Relaxed structures: NbCo2Al

In NbCo2Al, one Al atom in 8 was replaced by Ga or Ge. All runs used one cell of 32 atoms, in which the atoms and the lattice relaxed.

NbCo2Al (Fm-3m), spin-polarized, relaxed in r2SCAN+rVV10:
{"group": "Fm-3m", "cell": {"a": 5.921}, "sites": [["Al", "4b", 0, 0, 0.5], ["Co", "8c", 0.25, 0.25, 0.25], ["Nb", "4a", 0, 0, 0]]}

Ga substituting for Al in NbCo2Al (Fm-3m), 1 in 8, spin-polarized, relaxed in r2SCAN:
{"group": "Fm-3m", "cell": {"a": 11.867}, "sites": [["Al", "4a", 0, 0, 0], ["Al", "24d", 0, 0.25, 0.25], ["Co", "32f", 0.1247, 0.1247, 0.1247], ["Co", "32f", 0.1257, 0.1257, 0.3743], ["Ga", "4b", 0, 0, 0.5], ["Nb", "8c", 0.25, 0.25, 0.25], ["Nb", "24e", 0, 0, 0.2506]]}

Ga substituting for Al in NbCo2Al (Fm-3m), 1 in 8, spin-polarized, relaxed in PBEsol:
{"group": "Fm-3m", "cell": {"a": 11.788}, "sites": [["Al", "4a", 0, 0, 0], ["Al", "24d", 0, 0.25, 0.25], ["Co", "32f", 0.1247, 0.1247, 0.1247], ["Co", "32f", 0.1257, 0.1257, 0.3743], ["Ga", "4b", 0, 0, 0.5], ["Nb", "8c", 0.25, 0.25, 0.25], ["Nb", "24e", 0, 0, 0.2507]]}

Ga substituting for Al in NbCo2Al (Fm-3m), 1 in 8, spin-polarized, relaxed in r2SCAN+rVV10:
{"group": "Fm-3m", "cell": {"a": 11.838}, "sites": [["Al", "4a", 0, 0, 0], ["Al", "24d", 0, 0.25, 0.25], ["Co", "32f", 0.1247, 0.1247, 0.1247], ["Co", "32f", 0.1257, 0.1257, 0.3743], ["Ga", "4b", 0, 0, 0.5], ["Nb", "8c", 0.25, 0.25, 0.25], ["Nb", "24e", 0, 0, 0.2506]]}

Ge substituting for Al in NbCo2Al (Fm-3m), 1 in 8, spin-polarized, relaxed in r2SCAN:
{"group": "Fm-3m", "cell": {"a": 11.872}, "sites": [["Al", "4a", 0, 0, 0], ["Al", "24d", 0, 0.25, 0.25], ["Co", "32f", 0.1247, 0.1247, 0.1247], ["Co", "32f", 0.1251, 0.1251, 0.3749], ["Ge", "4b", 0, 0, 0.5], ["Nb", "8c", 0.25, 0.25, 0.25], ["Nb", "24e", 0, 0, 0.25]]}

Ge substituting for Al in NbCo2Al (Fm-3m), 1 in 8, spin-polarized, relaxed in PBEsol:
{"group": "Fm-3m", "cell": {"a": 11.791}, "sites": [["Al", "4a", 0, 0, 0], ["Al", "24d", 0, 0.25, 0.25], ["Co", "32f", 0.1247, 0.1247, 0.1247], ["Co", "32f", 0.125, 0.125, 0.375], ["Ge", "4b", 0, 0, 0.5], ["Nb", "8c", 0.25, 0.25, 0.25], ["Nb", "24e", 0, 0, 0.25]]}

Ge substituting for Al in NbCo2Al (Fm-3m), 1 in 8, spin-polarized, relaxed in r2SCAN+rVV10:
{"group": "Fm-3m", "cell": {"a": 11.843}, "sites": [["Al", "4a", 0, 0, 0], ["Al", "24d", 0, 0.25, 0.25], ["Co", "32f", 0.1247, 0.1247, 0.1247], ["Co", "32f", 0.1251, 0.1251, 0.3749], ["Ge", "4b", 0, 0, 0.5], ["Nb", "8c", 0.25, 0.25, 0.25], ["Nb", "24e", 0, 0, 0.25]]}
